Relaxed structures: WMoSeTe3

In WMoSeTe3, one Te atom in 12 (site 3 of 3) was replaced by Br, Sb or Bi. All runs used one cell of 24 atoms, in which the atoms and the lattice relaxed.

Br substituting for Te (site 3 of 3) in WMoSeTe3 (P3m1), 1 in 12, relaxed in rev-vdW-DF2 (VASP):
{"group": "P3m1", "cell": {"a": 6.91, "c": 13.898}, "sites": [["Br", "1a", 0, 0, 0.3916], ["Mo", "1a", 0, 0, 0.7603], ["Mo", "3d", 0.0011, 0.5005, 0.7596], ["Se", "1b", "1/3", "2/3", 0.8764], ["Se", "3d", 0.3346, 0.1673, 0.8755], ["Te", "1a", 0, 0, 0.0927], ["Te", "1b", "1/3", "2/3", 0.6251], ["Te", "3d", 0.3332, 0.1666, 0.6262], ["Te", "3d", 0.503, 0.0061, 0.3754], ["Te", "3d", 0.5048, 0.0097, 0.1192], ["W", "1b", "1/3", "2/3", 0.2465], ["W", "3d", 0.2854, 0.1427, 0.2465]]}

Sb substituting for Te (site 3 of 3) in WMoSeTe3 (P3m1), 1 in 12, relaxed in rev-vdW-DF2 (VASP) (doubtful):
{"group": "P3m1", "cell": {"a": 6.937, "c": 13.784}, "sites": [["Mo", "1a", 0, 0, 0.7607], ["Mo", "3d", 0.0002, 0.5001, 0.7614], ["Sb", "1a", 0, 0, 0.3896], ["Se", "1b", "1/3", "2/3", 0.8776], ["Se", "3d", 0.3331, 0.1666, 0.8773], ["Te", "1a", 0, 0, 0.1052], ["Te", "1b", "1/3", "2/3", 0.6264], ["Te", "3d", 0.334, 0.167, 0.6263], ["Te", "3d", 0.5004, 0.0008, 0.3775], ["Te", "3d", 0.5008, 0.0015, 0.1118], ["W", "1b", "1/3", "2/3", 0.2447], ["W", "3d", 0.3204, 0.1602, 0.2443]]}

Bi substituting for Te (site 3 of 3) in WMoSeTe3 (P3m1), 1 in 12, spin-polarized, relaxed in rev-vdW-DF2 (VASP):
{"group": "P3m1", "cell": {"a": 6.937, "c": 13.916}, "sites": [["Bi", "1a", 0, 0, 0.3965], ["Mo", "1a", 0, 0, 0.761], ["Mo", "3d", 0.0006, 0.5003, 0.7617], ["Se", "1b", "1/3", "2/3", 0.8772], ["Se", "3d", 0.3331, 0.1666, 0.8767], ["Te", "1a", 0, 0, 0.1053], ["Te", "1b", "1/3", "2/3", 0.6277], ["Te", "3d", 0.3345, 0.1673, 0.6283], ["Te", "3d", 0.5001, 0.0003, 0.3749], ["Te", "3d", 0.5009, 0.0018, 0.1118], ["W", "1b", "1/3", "2/3", 0.2437], ["W", "3d", 0.3203, 0.1602, 0.2428]]}
